Relaxed structures: HfMoN

In HfMoN, every Hf atom was replaced by Ti, Nb or Ta. Each began in the structure of HfMoN, and the atoms and the lattice relaxed within its symmetry.

HfMoN (P3m1), relaxed in PBE (SIESTA):
{"group": "P3m1", "cell": {"a": 3.162, "c": 4.816}, "sites": [["Hf", "1b", "1/3", "2/3", 0.2525], ["Mo", "1c", "2/3", "1/3", 0.7558], ["N", "1a", 0, 0, 0.9918]]}

NbMoN (P3m1), relaxed in PBE (SIESTA):
{"group": "P3m1", "cell": {"a": 3.11, "c": 4.708}, "sites": [["Mo", "1c", "2/3", "1/3", 0.7534], ["N", "1a", 0, 0, 0.9945], ["Nb", "1b", "1/3", "2/3", 0.252]]}

TaMoN (P3m1), relaxed in r2SCAN (our DFT code):
{"group": "P3m1", "cell": {"a": 3.074, "c": 4.705}, "sites": [["Mo", "1c", "2/3", "1/3", 0.7461], ["N", "1a", 0, 0, 0.9988], ["Ta", "1b", "1/3", "2/3", 0.2551]]}

TaMoN (P3m1), held on the lattice of HfMoN, relaxed in r2SCAN (our DFT code):
{"group": "P3m1", "cell": {"a": 3.144, "c": 4.797}, "sites": [["Mo", "1c", "2/3", "1/3", 0.7496], ["N", "1a", 0, 0, 0.0007], ["Ta", "1b", "1/3", "2/3", 0.2497]]}

TaMoN (P3m1), held on the lattice of HfMoN, relaxed in PBE (SIESTA):
{"group": "P3m1", "cell": {"a": 3.162, "c": 4.816}, "sites": [["Mo", "1c", "2/3", "1/3", 0.751], ["N", "1a", 0, 0, 0.9994], ["Ta", "1b", "1/3", "2/3", 0.2496]]}
